Relaxed structures: Nb4S3Se5

Biaxial strain was applied to Nb4S3Se5 in the (0001) plane. Positive strain is tensile. The atoms and the rest of the lattice relaxed, so that the only stress is the imposed one.

Nb4S3Se5 (P3m1), -3% biaxial strain in the (0001) plane, relaxed in PBE+D3(BJ) (VASP):
{"group": "P3m1", "cell": {"a": 3.276, "c": 24.2}, "sites": [["Nb", "1b", "1/3", "2/3", 0.1243], ["Nb", "1b", "1/3", "2/3", 0.3832], ["Nb", "1b", "1/3", "2/3", 0.6305], ["Nb", "1b", "1/3", "2/3", 0.865], ["S", "1a", 0, 0, 0.4472], ["S", "1a", 0, 0, 0.8008], ["S", "1c", "2/3", "1/3", 0.6946], ["Se", "1a", 0, 0, 0.3108], ["Se", "1a", 0, 0, 0.9372], ["Se", "1c", "2/3", "1/3", 0.0525], ["Se", "1c", "2/3", "1/3", 0.1959], ["Se", "1c", "2/3", "1/3", 0.5579]]}

Nb4S3Se5 (P3m1), -1.5% biaxial strain in the (0001) plane, relaxed in PBE+D3(BJ) (VASP):
{"group": "P3m1", "cell": {"a": 3.327, "c": 24.066}, "sites": [["Nb", "1b", "1/3", "2/3", 0.1243], ["Nb", "1b", "1/3", "2/3", 0.383], ["Nb", "1b", "1/3", "2/3", 0.6306], ["Nb", "1b", "1/3", "2/3", 0.8651], ["S", "1a", 0, 0, 0.4465], ["S", "1a", 0, 0, 0.8015], ["S", "1c", "2/3", "1/3", 0.6941], ["Se", "1a", 0, 0, 0.311], ["Se", "1a", 0, 0, 0.9371], ["Se", "1c", "2/3", "1/3", 0.0529], ["Se", "1c", "2/3", "1/3", 0.1955], ["Se", "1c", "2/3", "1/3", 0.5583]]}

Nb4S3Se5 (P3m1), +1.5% biaxial strain in the (0001) plane, relaxed in PBE+D3(BJ) (VASP):
{"group": "P3m1", "cell": {"a": 3.428, "c": 23.788}, "sites": [["Nb", "1b", "1/3", "2/3", 0.1242], ["Nb", "1b", "1/3", "2/3", 0.3828], ["Nb", "1b", "1/3", "2/3", 0.6308], ["Nb", "1b", "1/3", "2/3", 0.8654], ["S", "1a", 0, 0, 0.4453], ["S", "1a", 0, 0, 0.8029], ["S", "1c", "2/3", "1/3", 0.6932], ["Se", "1a", 0, 0, 0.3112], ["Se", "1a", 0, 0, 0.937], ["Se", "1c", "2/3", "1/3", 0.0536], ["Se", "1c", "2/3", "1/3", 0.1948], ["Se", "1c", "2/3", "1/3", 0.559]]}

Nb4S3Se5 (P3m1), +3% biaxial strain in the (0001) plane, relaxed in PBE+D3(BJ) (VASP):
{"group": "P3m1", "cell": {"a": 3.479, "c": 23.611}, "sites": [["Nb", "1b", "1/3", "2/3", 0.1242], ["Nb", "1b", "1/3", "2/3", 0.3825], ["Nb", "1b", "1/3", "2/3", 0.6308], ["Nb", "1b", "1/3", "2/3", 0.8657], ["S", "1a", 0, 0, 0.4445], ["S", "1a", 0, 0, 0.8037], ["S", "1c", "2/3", "1/3", 0.6927], ["Se", "1a", 0, 0, 0.311], ["Se", "1a", 0, 0, 0.9373], ["Se", "1c", "2/3", "1/3", 0.0539], ["Se", "1c", "2/3", "1/3", 0.1945], ["Se", "1c", "2/3", "1/3", 0.559]]}

Nb4S3Se5 (P3m1), +3% biaxial strain in the (0001) plane, other dimensions held, relaxed in PBE+D3(BJ) (VASP):
{"group": "P3m1", "cell": {"a": 3.479, "c": 23.931}, "sites": [["Nb", "1b", "1/3", "2/3", 0.1242], ["Nb", "1b", "1/3", "2/3", 0.3826], ["Nb", "1b", "1/3", "2/3", 0.6309], ["Nb", "1b", "1/3", "2/3", 0.8655], ["S", "1a", 0, 0, 0.4439], ["S", "1a", 0, 0, 0.8042], ["S", "1c", "2/3", "1/3", 0.6922], ["Se", "1a", 0, 0, 0.3119], ["Se", "1a", 0, 0, 0.9363], ["Se", "1c", "2/3", "1/3", 0.0546], ["Se", "1c", "2/3", "1/3", 0.1937], ["Se", "1c", "2/3", "1/3", 0.56]]}
